Crystal record: Na3PAs2Br2 (Fmm2)

The starting structure is that of Na3PSe4 (I-43m), with Se replaced by equal parts of As and Br in one ordered arrangement.

Method
Structure relaxed by PBEsol in the program GPAW. Also run on that structure: G0W0@PBE (VASP). Relaxed separately: the machine-learned potential PET-OMAD-S.

Computing times, on virtual CPUs of a shared server
Method | k-points | One run
PBEsol (GPAW) | 5×5×5 | 86 s on 2 CPUs
r2SCAN+rVV10 (VASP) | 5×5×5 | not given
HSE06 (VASP) | 3×3×3 | not given
G0W0@PBE (VASP) | 2×2×2 | not given
PET-OMAD-S | n/a | under 1 s on 1 CPU
One run is the wall time to compute the 8-atom cell from scratch, at fixed geometry with those k-points, plus any analysis of its bands, orbitals and charges, which differs between methods.

A machine-learned potential finds that this structure, once disturbed, distorts and gains at least 132 meV per atom. The G0W0@PBE k-mesh misses a band edge, which was reached by a step of 0.15 eV along the PBEsol bands. The formation energy's elemental references include the Br2 molecule and orthorhombic P. In PBEsol, the conduction edge lies off the points of symmetry and was only roughly located, which at times puts the electron mass 10% or more off.

Structure
data_Na3PAs2Br2
_symmetry_space_group_name_H-M 'Fmm2'
_symmetry_Int_Tables_number 42
_cell_length_a 8.206
_cell_length_b 12.729
_cell_length_c 8.706
_cell_angle_alpha 90
_cell_angle_beta 90
_cell_angle_gamma 90
loop_
_atom_site_label
_atom_site_fract_x
_atom_site_fract_y
_atom_site_fract_z
Na1 0 0 0.389
Na2 0.25 0.25 0.1478
P1 0 0 0.7167
As1 0.2541 0 0.1534
Br1 0 0.2333 0.396

Properties
Band gap (eV): PBEsol gives 0.63, G0W0@PBE gives 1.89
Formation energy (eV/atom): PBEsol gives −0.616, PET-OMAD-S gives −0.587
Volume per atom (Å³): PBEsol gives 28.42, PET-OMAD-S gives 29.11
Harmonic-mean electron mass (m_e): PBEsol gives 1.227

In PBEsol the gap is indirect; the valence edge is mainly As p; the conduction edge is mainly As p.

Stability
At 0 K, PET-OMAD-S finds it unstable, with imaginary vibration at the zone centre (down to 62i cm⁻¹).